Relaxed structures: PdPtNi4B2

Biaxial strain was applied to PdPtNi4B2 in the (001) plane. Positive strain is tensile. Indices refer to the conventional cell of the ordered crystal (Amm2). The atoms and the rest of the lattice relaxed, so that the only stress is the imposed one.

PdPtNi4B2 (Amm2), relaxed in r2SCAN+rVV10:
{"group": "Amm2", "cell": {"a": 6.715, "b": 2.961, "c": 8.234}, "sites": [["B", "2a", 0, 0, 0.2744], ["B", "2b", 0.5, 0, 0.7247], ["Ni", "4c", 0.1851, 0, 0.8546], ["Ni", "4c", 0.3168, 0, 0.1458], ["Pd", "2b", 0.5, 0, 0.4299], ["Pt", "2a", 0, 0, 0.5704]]}

PdPtNi4B2 (Amm2), -0.8% biaxial strain in the (001) plane, relaxed in r2SCAN:
{"group": "Amm2", "cell": {"a": 6.724, "b": 2.923, "c": 8.366}, "sites": [["B", "2a", 0, 0, 0.2731], ["B", "2b", 0.5, 0, 0.7261], ["Ni", "4c", 0.1842, 0, 0.8543], ["Ni", "4c", 0.3176, 0, 0.146], ["Pd", "2b", 0.5, 0, 0.4295], ["Pt", "2a", 0, 0, 0.5707]]}

PdPtNi4B2 (Amm2), -0.8% biaxial strain in the (001) plane, relaxed in PBEsol:
{"group": "Amm2", "cell": {"a": 6.695, "b": 2.923, "c": 8.308}, "sites": [["B", "2a", 0, 0, 0.2723], ["B", "2b", 0.5, 0, 0.7277], ["Ni", "4c", 0.185, 0, 0.8547], ["Ni", "4c", 0.3172, 0, 0.1453], ["Pd", "2b", 0.5, 0, 0.4296], ["Pt", "2a", 0, 0, 0.5704]]}

PdPtNi4B2 (Amm2), -0.8% biaxial strain in the (001) plane, relaxed in r2SCAN+rVV10:
{"group": "Amm2", "cell": {"a": 6.662, "b": 2.936, "c": 8.318}, "sites": [["B", "2a", 0, 0, 0.2726], ["B", "2b", 0.5, 0, 0.7267], ["Ni", "4c", 0.1851, 0, 0.8541], ["Ni", "4c", 0.3168, 0, 0.1461], ["Pd", "2b", 0.5, 0, 0.4307], ["Pt", "2a", 0, 0, 0.5694]]}

PdPtNi4B2 (Amm2), -0.8% biaxial strain in the (001) plane, relaxed in HSE06 (doubtful: it relaxed to a cell whose proportions differ from the given one's by over 8%):
{"group": "Amm2", "cell": {"a": 6.985, "b": 2.761, "c": 8.538}, "sites": [["B", "2a", 0, 0, 0.2781], ["B", "2b", 0.5, 0, 0.7207], ["Ni", "4c", 0.1809, 0, 0.8573], ["Ni", "4c", 0.3204, 0, 0.1435], ["Pd", "2b", 0.5, 0, 0.4221], ["Pt", "2a", 0, 0, 0.5776]]}

PdPtNi4B2 (Amm2), +0.8% biaxial strain in the (001) plane, relaxed in r2SCAN:
{"group": "Amm2", "cell": {"a": 6.833, "b": 2.97, "c": 8.204}, "sites": [["B", "2a", 0, 0, 0.2765], ["B", "2b", 0.5, 0, 0.7221], ["Ni", "4c", 0.1842, 0, 0.8551], ["Ni", "4c", 0.3178, 0, 0.1454], ["Pd", "2b", 0.5, 0, 0.428], ["Pt", "2a", 0, 0, 0.5724]]}

PdPtNi4B2 (Amm2), +0.8% biaxial strain in the (001) plane, relaxed in PBEsol:
{"group": "Amm2", "cell": {"a": 6.803, "b": 2.97, "c": 8.149}, "sites": [["B", "2a", 0, 0, 0.2756], ["B", "2b", 0.5, 0, 0.7239], ["Ni", "4c", 0.1849, 0, 0.8553], ["Ni", "4c", 0.3173, 0, 0.1448], ["Pd", "2b", 0.5, 0, 0.4283], ["Pt", "2a", 0, 0, 0.5719]]}

PdPtNi4B2 (Amm2), +0.8% biaxial strain in the (001) plane, relaxed in r2SCAN+rVV10:
{"group": "Amm2", "cell": {"a": 6.769, "b": 2.984, "c": 8.16}, "sites": [["B", "2a", 0, 0, 0.2757], ["B", "2b", 0.5, 0, 0.7231], ["Ni", "4c", 0.1851, 0, 0.8548], ["Ni", "4c", 0.3169, 0, 0.1456], ["Pd", "2b", 0.5, 0, 0.4293], ["Pt", "2a", 0, 0, 0.5711]]}

PdPtNi4B2 (Amm2), +0.8% biaxial strain in the (001) plane, relaxed in HSE06 (doubtful: it relaxed to a cell whose proportions differ from the given one's by over 8%):
{"group": "Amm2", "cell": {"a": 7.098, "b": 2.806, "c": 8.369}, "sites": [["B", "2a", 0, 0, 0.2835], ["B", "2b", 0.5, 0, 0.7153], ["Ni", "4c", 0.1809, 0, 0.8578], ["Ni", "4c", 0.3207, 0, 0.1429], ["Pd", "2b", 0.5, 0, 0.4204], ["Pt", "2a", 0, 0, 0.5794]]}

PdPtNi4B2 (Amm2), +1.6% biaxial strain in the (001) plane, relaxed in r2SCAN:
{"group": "Amm2", "cell": {"a": 6.887, "b": 2.993, "c": 8.134}, "sites": [["B", "2a", 0, 0, 0.2776], ["B", "2b", 0.5, 0, 0.7207], ["Ni", "4c", 0.1841, 0, 0.8553], ["Ni", "4c", 0.3179, 0, 0.1453], ["Pd", "2b", 0.5, 0, 0.4277], ["Pt", "2a", 0, 0, 0.5727]]}

PdPtNi4B2 (Amm2), +1.6% biaxial strain in the (001) plane, relaxed in PBEsol:
{"group": "Amm2", "cell": {"a": 6.857, "b": 2.994, "c": 8.079}, "sites": [["B", "2a", 0, 0, 0.2766], ["B", "2b", 0.5, 0, 0.7226], ["Ni", "4c", 0.1849, 0, 0.8555], ["Ni", "4c", 0.3174, 0, 0.1448], ["Pd", "2b", 0.5, 0, 0.4281], ["Pt", "2a", 0, 0, 0.5722]]}

PdPtNi4B2 (Amm2), +1.6% biaxial strain in the (001) plane, relaxed in r2SCAN+rVV10:
{"group": "Amm2", "cell": {"a": 6.823, "b": 3.007, "c": 8.091}, "sites": [["B", "2a", 0, 0, 0.2767], ["B", "2b", 0.5, 0, 0.7219], ["Ni", "4c", 0.185, 0, 0.855], ["Ni", "4c", 0.317, 0, 0.1455], ["Pd", "2b", 0.5, 0, 0.429], ["Pt", "2a", 0, 0, 0.5714]]}

PdPtNi4B2 (Amm2), +1.6% biaxial strain in the (001) plane, relaxed in HSE06 (doubtful: it relaxed to a cell whose proportions differ from the given one's by over 8%):
{"group": "Amm2", "cell": {"a": 7.154, "b": 2.828, "c": 8.294}, "sites": [["B", "2a", 0, 0, 0.2859], ["B", "2b", 0.5, 0, 0.7129], ["Ni", "4c", 0.181, 0, 0.858], ["Ni", "4c", 0.3208, 0, 0.1427], ["Pd", "2b", 0.5, 0, 0.4198], ["Pt", "2a", 0, 0, 0.58]]}

PdPtNi4B2 (Amm2), +1.6% biaxial strain in the (001) plane, other dimensions held, relaxed in r2SCAN:
{"group": "Amm2", "cell": {"a": 6.887, "b": 2.993, "c": 8.281}, "sites": [["B", "2a", 0, 0, 0.276], ["B", "2b", 0.5, 0, 0.7216], ["Ni", "4c", 0.1828, 0, 0.8549], ["Ni", "4c", 0.3186, 0, 0.146], ["Pd", "2b", 0.5, 0, 0.4273], ["Pt", "2a", 0, 0, 0.5732]]}

PdPtNi4B2 (Amm2), +1.6% biaxial strain in the (001) plane, other dimensions held, relaxed in PBEsol:
{"group": "Amm2", "cell": {"a": 6.857, "b": 2.994, "c": 8.224}, "sites": [["B", "2a", 0, 0, 0.275], ["B", "2b", 0.5, 0, 0.7236], ["Ni", "4c", 0.1837, 0, 0.8552], ["Ni", "4c", 0.318, 0, 0.1453], ["Pd", "2b", 0.5, 0, 0.4277], ["Pt", "2a", 0, 0, 0.5727]]}

PdPtNi4B2 (Amm2), +1.6% biaxial strain in the (001) plane, other dimensions held, relaxed in r2SCAN+rVV10:
{"group": "Amm2", "cell": {"a": 6.823, "b": 3.007, "c": 8.235}, "sites": [["B", "2a", 0, 0, 0.2753], ["B", "2b", 0.5, 0, 0.7226], ["Ni", "4c", 0.1838, 0, 0.8547], ["Ni", "4c", 0.3177, 0, 0.1461], ["Pd", "2b", 0.5, 0, 0.4287], ["Pt", "2a", 0, 0, 0.5719]]}

PdPtNi4B2 (Amm2), +1.6% biaxial strain in the (001) plane, other dimensions held, relaxed in HSE06 (doubtful: it relaxed to a cell whose proportions differ from the given one's by over 8%):
{"group": "Amm2", "cell": {"a": 7.154, "b": 2.828, "c": 8.451}, "sites": [["B", "2a", 0, 0, 0.283], ["B", "2b", 0.5, 0, 0.7147], ["Ni", "4c", 0.1792, 0, 0.8578], ["Ni", "4c", 0.3217, 0, 0.1433], ["Pd", "2b", 0.5, 0, 0.4194], ["Pt", "2a", 0, 0, 0.5805]]}
